Relaxed structures: TlCdRhCl6

Biaxial strain was applied to TlCdRhCl6 in the (10-10) plane. Positive strain is tensile. The atoms and the rest of the lattice relaxed, so that the only stress is the imposed one.

TlCdRhCl6 (P312), relaxed in PBEsol (our DFT code):
{"group": "P312", "cell": {"a": 6.475, "c": 6.816}, "sites": [["Cd", "1f", "2/3", "1/3", 0.5], ["Cl", "6l", 0.299, 0.0138, 0.6987], ["Rh", "1b", 0, 0, 0.5], ["Tl", "1c", "1/3", "2/3", 0]]}

TlCdRhCl6 (P312), relaxed in r2SCAN (our DFT code):
{"group": "P312", "cell": {"a": 6.513, "c": 6.988}, "sites": [["Cd", "1f", "2/3", "1/3", 0.5], ["Cl", "6l", 0.3003, 0.0136, 0.6964], ["Rh", "1b", 0, 0, 0.5], ["Tl", "1c", "1/3", "2/3", 0]]}

TlCdRhCl6 (P312), relaxed in SCAN+rVV10 (VASP):
{"group": "P312", "cell": {"a": 6.483, "c": 6.799}, "sites": [["Cd", "1f", "2/3", "1/3", 0.5], ["Cl", "6l", 0.3007, 0.0152, 0.7024], ["Rh", "1b", 0, 0, 0.5], ["Tl", "1c", "1/3", "2/3", 0]]}

TlCdRhCl6 (P312), relaxed in HISS+SOC (our DFT code):
{"group": "P312", "cell": {"a": 6.507, "c": 7.057}, "sites": [["Cd", "1f", "2/3", "1/3", 0.5], ["Cl", "6l", 0.2996, 0.014, 0.6924], ["Rh", "1b", 0, 0, 0.5], ["Tl", "1c", "1/3", "2/3", 0]]}

TlCdRhCl6 (P312), relaxed in optB88-vdW (CP2K):
{"group": "P312", "cell": {"a": 6.623, "c": 6.752}, "sites": [["Cd", "1f", "2/3", "1/3", 0.5], ["Cl", "6l", 0.2988, 0.0175, 0.7068], ["Rh", "1b", 0, 0, 0.5], ["Tl", "1c", "1/3", "2/3", 0]]}

TlCdRhCl6 (P312), -1% biaxial strain in the (10-10) plane, relaxed in HSE06 (our DFT code):
{"group": "C2", "cell": {"a": 6.48, "b": 11.432, "c": 7.036, "beta": 90.0}, "sites": [["Cd", "2b", 0, 0.3347, 0.5], ["Cl", "4c", 0.1347, 0.5178, 0.3069], ["Cl", "4c", 0.1563, 0.8074, 0.3062], ["Cl", "4c", 0.2063, 0.1742, 0.3066], ["Rh", "2b", 0, 0.6663, 0.5], ["Tl", "2a", 0, 0.0001, 0]]}

TlCdRhCl6 (P312), -1% biaxial strain in the (10-10) plane, relaxed in PBEsol (our DFT code):
{"group": "C2", "cell": {"a": 6.41, "b": 11.32, "c": 6.748, "beta": 90.0}, "sites": [["Cd", "2b", 0, 0.3349, 0.5], ["Cl", "4c", 0.1353, 0.5177, 0.2996], ["Cl", "4c", 0.1559, 0.8079, 0.2987], ["Cl", "4c", 0.2051, 0.1739, 0.2995], ["Rh", "2b", 0, 0.6663, 0.5], ["Tl", "2a", 0, 0.9997, 0]]}

TlCdRhCl6 (P312), -1% biaxial strain in the (10-10) plane, relaxed in r2SCAN (our DFT code):
{"group": "C2", "cell": {"a": 6.448, "b": 11.385, "c": 6.918, "beta": 90.0}, "sites": [["Cd", "2b", 0, 0.3348, 0.5], ["Cl", "4c", 0.1361, 0.517, 0.3018], ["Cl", "4c", 0.1565, 0.8087, 0.301], ["Cl", "4c", 0.2038, 0.1738, 0.3018], ["Rh", "2b", 0, 0.6663, 0.5], ["Tl", "2a", 0, 0.9997, 0]]}

TlCdRhCl6 (P312), -1% biaxial strain in the (10-10) plane, relaxed in SCAN+rVV10 (VASP):
{"group": "C2", "cell": {"a": 6.419, "b": 11.34, "c": 6.73, "beta": 90.0}, "sites": [["Cd", "2b", 0, 0.3348, 0.5], ["Cl", "4c", 0.1337, 0.517, 0.2956], ["Cl", "4c", 0.1564, 0.8083, 0.2952], ["Cl", "4c", 0.2034, 0.1745, 0.2967], ["Rh", "2b", 0, 0.6665, 0.5], ["Tl", "2a", 0, 0.9991, 0]]}

TlCdRhCl6 (P312), -1% biaxial strain in the (10-10) plane, relaxed in HISS+SOC (our DFT code):
{"group": "C2", "cell": {"a": 6.442, "b": 11.366, "c": 6.988, "beta": 90.0}, "sites": [["Cd", "2b", 0, 0.3347, 0.5], ["Cl", "4c", 0.1359, 0.5173, 0.306], ["Cl", "4c", 0.1565, 0.8082, 0.3053], ["Cl", "4c", 0.2049, 0.1739, 0.3057], ["Rh", "2b", 0, 0.6663, 0.5], ["Tl", "2a", 0, 0.0001, 0]]}

TlCdRhCl6 (P312), -1% biaxial strain in the (10-10) plane, relaxed in optB88-vdW (CP2K):
{"group": "C2", "cell": {"a": 6.557, "b": 11.585, "c": 6.685, "beta": 90.0}, "sites": [["Cd", "2b", 0, 0.3351, 0.5], ["Cl", "4c", 0.1306, 0.5179, 0.2911], ["Cl", "4c", 0.1575, 0.8059, 0.2904], ["Cl", "4c", 0.2068, 0.1758, 0.2919], ["Rh", "2b", 0, 0.6664, 0.5], ["Tl", "2a", 0, 0.9992, 0]]}

TlCdRhCl6 (P312), -0.5% biaxial strain in the (10-10) plane, relaxed in HSE06 (our DFT code):
{"group": "C2", "cell": {"a": 6.513, "b": 11.384, "c": 7.072, "beta": 90.0}, "sites": [["Cd", "2b", 0, 0.334, 0.5], ["Cl", "4c", 0.1348, 0.5176, 0.3078], ["Cl", "4c", 0.1564, 0.808, 0.3074], ["Cl", "4c", 0.2075, 0.1741, 0.3076], ["Rh", "2b", 0, 0.6665, 0.5], ["Tl", "2a", 0, 0.0001, 0]]}

TlCdRhCl6 (P312), -0.5% biaxial strain in the (10-10) plane, relaxed in PBEsol (our DFT code):
{"group": "C2", "cell": {"a": 6.443, "b": 11.267, "c": 6.782, "beta": 90.0}, "sites": [["Cd", "2b", 0, 0.3341, 0.5], ["Cl", "4c", 0.1355, 0.5174, 0.3004], ["Cl", "4c", 0.1562, 0.8086, 0.3], ["Cl", "4c", 0.2065, 0.1737, 0.3004], ["Rh", "2b", 0, 0.6665, 0.5], ["Tl", "2a", 0, 0.9999, 0]]}

TlCdRhCl6 (P312), -0.5% biaxial strain in the (10-10) plane, relaxed in r2SCAN (our DFT code):
{"group": "C2", "cell": {"a": 6.481, "b": 11.333, "c": 6.953, "beta": 90.0}, "sites": [["Cd", "2b", 0, 0.3341, 0.5], ["Cl", "4c", 0.1364, 0.5168, 0.3027], ["Cl", "4c", 0.1567, 0.8093, 0.3023], ["Cl", "4c", 0.2052, 0.1736, 0.3027], ["Rh", "2b", 0, 0.6665, 0.5], ["Tl", "2a", 0, 0.9999, 0]]}

TlCdRhCl6 (P312), -0.5% biaxial strain in the (10-10) plane, relaxed in SCAN+rVV10 (VASP):
{"group": "C2", "cell": {"a": 6.451, "b": 11.288, "c": 6.764, "beta": 90.0}, "sites": [["Cd", "2b", 0, 0.3343, 0.5], ["Cl", "4c", 0.1341, 0.5167, 0.2964], ["Cl", "4c", 0.1572, 0.8087, 0.2963], ["Cl", "4c", 0.2049, 0.1745, 0.2973], ["Rh", "2b", 0, 0.6665, 0.5], ["Tl", "2a", 0, 0.9994, 0]]}

TlCdRhCl6 (P312), -0.5% biaxial strain in the (10-10) plane, relaxed in HISS+SOC (our DFT code):
{"group": "C2", "cell": {"a": 6.474, "b": 11.318, "c": 7.023, "beta": 90.0}, "sites": [["Cd", "2b", 0, 0.334, 0.5], ["Cl", "4c", 0.1359, 0.5171, 0.3068], ["Cl", "4c", 0.1566, 0.8088, 0.3064], ["Cl", "4c", 0.2061, 0.1738, 0.3067], ["Rh", "2b", 0, 0.6665, 0.5], ["Tl", "2a", 0, 0.0001, 0]]}

TlCdRhCl6 (P312), -0.5% biaxial strain in the (10-10) plane, relaxed in optB88-vdW (CP2K):
{"group": "C2", "cell": {"a": 6.59, "b": 11.526, "c": 6.719, "beta": 90.0}, "sites": [["Cd", "2b", 0, 0.3343, 0.5], ["Cl", "4c", 0.1313, 0.5176, 0.2922], ["Cl", "4c", 0.1578, 0.8066, 0.2918], ["Cl", "4c", 0.2084, 0.1756, 0.2926], ["Rh", "2b", 0, 0.6665, 0.5], ["Tl", "2a", 0, 0.9996, 0]]}

TlCdRhCl6 (P312), +0.5% biaxial strain in the (10-10) plane, relaxed in HSE06 (our DFT code):
{"group": "C2", "cell": {"a": 6.578, "b": 11.289, "c": 7.143, "beta": 90.0}, "sites": [["Cd", "2b", 0, 0.6674, 0.5], ["Cl", "4c", 0.1348, 0.4828, 0.6905], ["Cl", "4c", 0.1567, 0.1907, 0.6903], ["Cl", "4c", 0.2101, 0.8261, 0.6907], ["Rh", "2b", 0, 0.3331, 0.5], ["Tl", "2a", 0, 0.0003, 0]]}

TlCdRhCl6 (P312), +0.5% biaxial strain in the (10-10) plane, relaxed in PBEsol (our DFT code):
{"group": "C2", "cell": {"a": 6.507, "b": 11.164, "c": 6.85, "beta": 90.0}, "sites": [["Cd", "2b", 0, 0.3326, 0.5], ["Cl", "4c", 0.1358, 0.5169, 0.3021], ["Cl", "4c", 0.1566, 0.81, 0.3025], ["Cl", "4c", 0.2092, 0.1734, 0.3022], ["Rh", "2b", 0, 0.6669, 0.5], ["Tl", "2a", 0, 0.0001, 0]]}

TlCdRhCl6 (P312), +0.5% biaxial strain in the (10-10) plane, relaxed in r2SCAN (our DFT code):
{"group": "C2", "cell": {"a": 6.546, "b": 11.231, "c": 7.023, "beta": 90.0}, "sites": [["Cd", "2b", 0, 0.6674, 0.5], ["Cl", "4c", 0.1367, 0.4837, 0.6956], ["Cl", "4c", 0.1571, 0.1893, 0.6952], ["Cl", "4c", 0.2079, 0.8267, 0.6956], ["Rh", "2b", 0, 0.3332, 0.5], ["Tl", "2a", 0, 0.9999, 0]]}

TlCdRhCl6 (P312), +0.5% biaxial strain in the (10-10) plane, relaxed in SCAN+rVV10 (VASP):
{"group": "C2", "cell": {"a": 6.516, "b": 11.156, "c": 6.832, "beta": 90.0}, "sites": [["Cd", "2b", 0, 0.6682, 0.5], ["Cl", "4c", 0.136, 0.4842, 0.7013], ["Cl", "4c", 0.1588, 0.1897, 0.7011], ["Cl", "4c", 0.2096, 0.8259, 0.7029], ["Rh", "2b", 0, 0.3332, 0.5], ["Tl", "2a", 0, 0.9991, 0]]}

TlCdRhCl6 (P312), +0.5% biaxial strain in the (10-10) plane, relaxed in HISS+SOC (our DFT code):
{"group": "C2", "cell": {"a": 6.539, "b": 11.223, "c": 7.093, "beta": 90.0}, "sites": [["Cd", "2b", 0, 0.6674, 0.5], ["Cl", "4c", 0.1358, 0.4833, 0.6916], ["Cl", "4c", 0.1569, 0.1899, 0.6913], ["Cl", "4c", 0.2086, 0.8265, 0.6915], ["Rh", "2b", 0, 0.3331, 0.5], ["Tl", "2a", 0, 0.0001, 0]]}

TlCdRhCl6 (P312), +0.5% biaxial strain in the (10-10) plane, relaxed in optB88-vdW (CP2K):
{"group": "C2", "cell": {"a": 6.656, "b": 11.412, "c": 6.786, "beta": 90.0}, "sites": [["Cd", "2b", 0, 0.3324, 0.5], ["Cl", "4c", 0.1325, 0.517, 0.2943], ["Cl", "4c", 0.1584, 0.8081, 0.2947], ["Cl", "4c", 0.2115, 0.1752, 0.2939], ["Rh", "2b", 0, 0.6669, 0.5], ["Tl", "2a", 0, 0.0003, 0]]}

TlCdRhCl6 (P312), +1% biaxial strain in the (10-10) plane, relaxed in HSE06 (our DFT code):
{"group": "C2", "cell": {"a": 6.611, "b": 11.244, "c": 7.178, "beta": 90.0}, "sites": [["Cd", "2b", 0, 0.3319, 0.5], ["Cl", "4c", 0.1346, 0.517, 0.3103], ["Cl", "4c", 0.1567, 0.8099, 0.3108], ["Cl", "4c", 0.2113, 0.1738, 0.3103], ["Rh", "2b", 0, 0.6671, 0.5], ["Tl", "2a", 0, 0.9995, 0]]}

TlCdRhCl6 (P312), +1% biaxial strain in the (10-10) plane, relaxed in PBEsol (our DFT code):
{"group": "C2", "cell": {"a": 6.54, "b": 11.113, "c": 6.884, "beta": 90.0}, "sites": [["Cd", "2b", 0, 0.6682, 0.5], ["Cl", "4c", 0.1358, 0.4833, 0.6971], ["Cl", "4c", 0.1567, 0.1894, 0.6962], ["Cl", "4c", 0.2105, 0.8268, 0.6969], ["Rh", "2b", 0, 0.333, 0.5], ["Tl", "2a", 0, 0.9999, 0]]}

TlCdRhCl6 (P312), +1% biaxial strain in the (10-10) plane, relaxed in r2SCAN (our DFT code):
{"group": "C2", "cell": {"a": 6.578, "b": 11.183, "c": 7.058, "beta": 90.0}, "sites": [["Cd", "2b", 0, 0.3318, 0.5], ["Cl", "4c", 0.1367, 0.516, 0.3052], ["Cl", "4c", 0.1573, 0.8114, 0.306], ["Cl", "4c", 0.2091, 0.1731, 0.3053], ["Rh", "2b", 0, 0.667, 0.5], ["Tl", "2a", 0, 0.0001, 0]]}

TlCdRhCl6 (P312), +1% biaxial strain in the (10-10) plane, relaxed in SCAN+rVV10 (VASP):
{"group": "C2", "cell": {"a": 6.548, "b": 11.1, "c": 6.866, "beta": 90.0}, "sites": [["Cd", "2b", 0, 0.6691, 0.5], ["Cl", "4c", 0.1363, 0.4844, 0.7006], ["Cl", "4c", 0.1592, 0.1889, 0.7], ["Cl", "4c", 0.2111, 0.8261, 0.7025], ["Rh", "2b", 0, 0.333, 0.5], ["Tl", "2a", 0, 0.9991, 0]]}

TlCdRhCl6 (P312), +1% biaxial strain in the (10-10) plane, relaxed in HISS+SOC (our DFT code):
{"group": "C2", "cell": {"a": 6.572, "b": 11.178, "c": 7.129, "beta": 90.0}, "sites": [["Cd", "2b", 0, 0.3319, 0.5], ["Cl", "4c", 0.1356, 0.5165, 0.3092], ["Cl", "4c", 0.157, 0.8108, 0.3099], ["Cl", "4c", 0.2098, 0.1734, 0.3095], ["Rh", "2b", 0, 0.6671, 0.5], ["Tl", "2a", 0, 0.9996, 0]]}

TlCdRhCl6 (P312), +1% biaxial strain in the (10-10) plane, relaxed in optB88-vdW (CP2K):
{"group": "C2", "cell": {"a": 6.689, "b": 11.354, "c": 6.82, "beta": 90.0}, "sites": [["Cd", "2b", 0, 0.6685, 0.5], ["Cl", "4c", 0.1329, 0.4833, 0.7048], ["Cl", "4c", 0.1586, 0.1911, 0.7039], ["Cl", "4c", 0.2129, 0.8251, 0.7053], ["Rh", "2b", 0, 0.333, 0.5], ["Tl", "2a", 0, 0.9994, 0]]}

TlCdRhCl6 (P312), +1% biaxial strain in the (10-10) plane, other dimensions held, relaxed in HSE06 (our DFT code):
{"group": "C2", "cell": {"a": 6.611, "b": 11.337, "c": 7.178, "beta": 90.0}, "sites": [["Cd", "2b", 0, 0.3326, 0.5], ["Cl", "4c", 0.134, 0.5174, 0.3108], ["Cl", "4c", 0.1567, 0.809, 0.3111], ["Cl", "4c", 0.2107, 0.1741, 0.3109], ["Rh", "2b", 0, 0.6669, 0.5], ["Tl", "2a", 0, 0.9997, 0]]}

TlCdRhCl6 (P312), +1% biaxial strain in the (10-10) plane, other dimensions held, relaxed in PBEsol (our DFT code):
{"group": "C2", "cell": {"a": 6.54, "b": 11.215, "c": 6.884, "beta": 90.0}, "sites": [["Cd", "2b", 0, 0.6674, 0.5], ["Cl", "4c", 0.1352, 0.4829, 0.6964], ["Cl", "4c", 0.1565, 0.1904, 0.6959], ["Cl", "4c", 0.2098, 0.8264, 0.6962], ["Rh", "2b", 0, 0.3331, 0.5], ["Tl", "2a", 0, 0, 0]]}

TlCdRhCl6 (P312), +1% biaxial strain in the (10-10) plane, other dimensions held, relaxed in r2SCAN (our DFT code):
{"group": "C2", "cell": {"a": 6.578, "b": 11.281, "c": 7.058, "beta": 90.0}, "sites": [["Cd", "2b", 0, 0.3326, 0.5], ["Cl", "4c", 0.136, 0.5164, 0.3058], ["Cl", "4c", 0.1571, 0.8104, 0.3063], ["Cl", "4c", 0.2084, 0.1735, 0.306], ["Rh", "2b", 0, 0.6669, 0.5], ["Tl", "2a", 0, 0, 0]]}

TlCdRhCl6 (P312), +1% biaxial strain in the (10-10) plane, other dimensions held, relaxed in SCAN+rVV10 (VASP):
{"group": "C2", "cell": {"a": 6.548, "b": 11.23, "c": 6.866, "beta": 90.0}, "sites": [["Cd", "2b", 0, 0.6681, 0.5], ["Cl", "4c", 0.1357, 0.4839, 0.6996], ["Cl", "4c", 0.1588, 0.1901, 0.6995], ["Cl", "4c", 0.2099, 0.8256, 0.7018], ["Rh", "2b", 0, 0.3331, 0.5], ["Tl", "2a", 0, 0.9994, 0]]}

TlCdRhCl6 (P312), +1% biaxial strain in the (10-10) plane, other dimensions held, relaxed in HISS+SOC (our DFT code):
{"group": "C2", "cell": {"a": 6.572, "b": 11.27, "c": 7.129, "beta": 90.0}, "sites": [["Cd", "2b", 0, 0.3326, 0.5], ["Cl", "4c", 0.135, 0.5168, 0.3098], ["Cl", "4c", 0.157, 0.8098, 0.3101], ["Cl", "4c", 0.2092, 0.1738, 0.31], ["Rh", "2b", 0, 0.6669, 0.5], ["Tl", "2a", 0, 0.9997, 0]]}

TlCdRhCl6 (P312), +1% biaxial strain in the (10-10) plane, other dimensions held, relaxed in optB88-vdW (CP2K):
{"group": "C2", "cell": {"a": 6.689, "b": 11.471, "c": 6.82, "beta": 90.0}, "sites": [["Cd", "2b", 0, 0.6676, 0.5], ["Cl", "4c", 0.1321, 0.4828, 0.7041], ["Cl", "4c", 0.1582, 0.1922, 0.7037], ["Cl", "4c", 0.2119, 0.8248, 0.7043], ["Rh", "2b", 0, 0.3331, 0.5], ["Tl", "2a", 0, 0.9998, 0]]}
